Relaxed structures: WMo2Re2S10

Sheets with different numbers of layers were taken from layered WMo2Re2S10, stacked as in the bulk. Each sheet stands free in vacuum, and its atoms and in-plane lattice relaxed.

A sheet of WMo2Re2S10 (Cm), 1 layer, relaxed in PBE+D3(BJ):
15
Lattice="14.0941 0.002 0 -0.3413 3.0811 0 0 0 16.2308" pbc="T T F"
S 3.622 0.401 6.473
S 9.349 1.036 6.524
S 0.739 1.641 6.528
S 11.936 2.882 6.526
S 6.372 2.265 6.704
Re 5.312 0.588 8.101
Mo 11.186 1.239 8.101
W 2.549 1.842 8.101
Re 8.387 2.489 8.101
Mo 13.74 3.082 8.101
S 6.372 2.265 9.498
S 3.622 0.401 9.73
S 9.349 1.036 9.679
S 0.739 1.641 9.675
S 11.936 2.882 9.677

A sheet of WMo2Re2S10 (Cm), 2 layers, relaxed in PBE+D3(BJ):
30
Lattice="14.0924 0.0017 0 -0.3413 3.0812 0 0 0 22.2215" pbc="T T F"
S 3.629 0.402 6.468
S 9.342 1.035 6.512
S 0.744 1.642 6.51
S 11.933 2.881 6.505
S 6.372 2.265 6.702
Re 5.317 0.589 8.1
Mo 11.184 1.239 8.081
W 2.55 1.842 8.091
Re 8.387 2.489 8.094
Mo 13.737 3.081 8.079
S 6.375 2.266 9.498
S 3.624 0.401 9.716
S 9.354 1.036 9.666
S 0.732 1.641 9.653
S 11.934 2.882 9.652
S 11.122 1.232 12.537
S 2.447 1.831 12.496
S 8.193 2.467 12.512
S 13.67 3.074 12.55
S 5.549 0.615 12.689
W 1.726 0.191 14.121
Re 7.566 0.838 14.084
Mo 12.917 1.431 14.118
Re 4.153 2.02 14.092
Mo 10.022 2.67 14.101
S 5.557 0.616 15.485
S 11.105 1.23 15.682
S 2.474 1.834 15.738
S 8.178 2.466 15.667
S 13.667 3.074 15.695
